Computed properties of Ge2ZnO3 (P4mm)

Ge2ZnO3 was modelled from Sn2ZnO3 (P4mm; itself made from SnO by substitution) by replacing Sn by Ge.

How was it computed?
VASP relaxed the cell in rev-vdW-DF2, with PBE PAW potentials (O, Zn, Ge_d), a 520 eV cutoff, Gaussian smearing of 0.1 eV.

Computing times, on virtual CPUs of a shared server
Method | k-points | One run
rev-vdW-DF2 (VASP) | 7×7×2 | 2.1 min on 6 CPUs
One run is the wall time to compute the 12-atom cell from scratch, at fixed geometry with those k-points, plus any analysis of its bands, orbitals and charges, which differs between methods.

A machine-learned potential finds that this structure, once disturbed, distorts and gains at least 202 meV per atom.

Where are the atoms?
The crystal is tetragonal (P4mm). Its primitive cell in fractional coordinates:
a, b, c = 3.73, 3.73, 12.891 Å; α, β, γ = 90°, 90°, 90°
O 0.5 0 0.9947
O 0 0.5 0.9947
O 0.5 0 0.3302
O 0 0.5 0.3302
O 0.5 0 0.6648
O 0 0.5 0.6648
Zn 0.5 0.5 0.6137
Zn 0.5 0.5 0.9443
Ge 0 0 0.0687
Ge 0.5 0.5 0.2491
Ge 0 0 0.4054
Ge 0 0 0.7393

Zn has 4 O at 1.98 Å; Ge has 4 O at 2.09 to 2.14 Å.

What does the calculation predict?
Method | Band gap (eV) | Formation energy (eV/atom) | Volume per atom (Å³)
rev-vdW-DF2 | 0.87 | −1.159 | 14.95

In rev-vdW-DF2 the gap is indirect; the valence edge is mainly O p and Zn d; the conduction edge is mainly Ge p and O p.